Relaxed structures: BaSr8As6

The amount of Sb in BaSr8As6 was varied, by putting it in place of one As atom in cells of 30 and 15 atoms. In each cell the atoms and the lattice relaxed.

Sb substituting for As in BaSr8As6 (R-3), 8.33% Sb, relaxed in PBEsol:
30
Lattice="-9.1156 -0.0017 -0.0028 4.5563 -7.8843 0.0026 -4.5535 -2.6317 13.6192" pbc="T T T"
Ba -4.551 -7.871 0.017
Sr 0.01 -5.275 0.029
Sr -4.581 -2.63 0.003
As -1.535 -2.67 1.449
As -1.478 -7.88 1.461
As -6.106 -5.226 1.469
Sr 1.531 -7.897 2.126
Sr -3.054 -5.26 2.12
Sr -7.6 -2.617 2.122
Sr -1.508 -7.884 4.602
Sr -6.087 -5.249 4.625
Sr -1.522 -2.642 4.599
As 1.539 -7.926 5.279
As -3.073 -5.264 5.27
As -7.59 -2.584 5.275
Ba -0.055 -5.258 6.748
Sr -4.533 -7.93 6.757
Sr -4.526 -2.583 6.778
As -1.528 -7.926 8.311
Sb -6.024 -5.252 8.277
As -10.656 -2.6 8.308
Sr -7.636 -7.941 9.026
Sr -2.925 -5.268 9.035
Sr -7.651 -2.567 9.023
Sr -1.518 -7.906 11.516
Sr -10.643 -2.621 11.513
Sr -6.059 -5.255 11.591
As -7.586 -7.857 12.176
As -2.996 -5.293 12.179
As -7.641 -2.629 12.175

Sb substituting for As in BaSr8As6 (R-3), 16.7% Sb, relaxed in PBEsol:
15
Lattice="4.5921 2.6391 6.8356 -4.5787 2.6345 6.8294 0.0027 -5.2848 6.8362" pbc="T T T"
Sr -0.003 -0.052 6.794
As -1.548 -2.615 8.327
As 3.053 -0.043 8.299
Sb -1.47 2.641 8.295
Sr 1.481 -2.578 9.02
Sr -3.097 -0.056 9.022
Sr 1.642 2.622 9.031
Sr -1.53 -2.635 11.518
Sr 3.061 -0.019 11.489
Sr -1.508 2.633 11.599
As 1.495 -2.638 12.167
As -3.053 0.029 12.169
As 1.573 2.594 12.174
Ba 4.547 -2.62 13.624
Sr 0.064 0.014 13.653
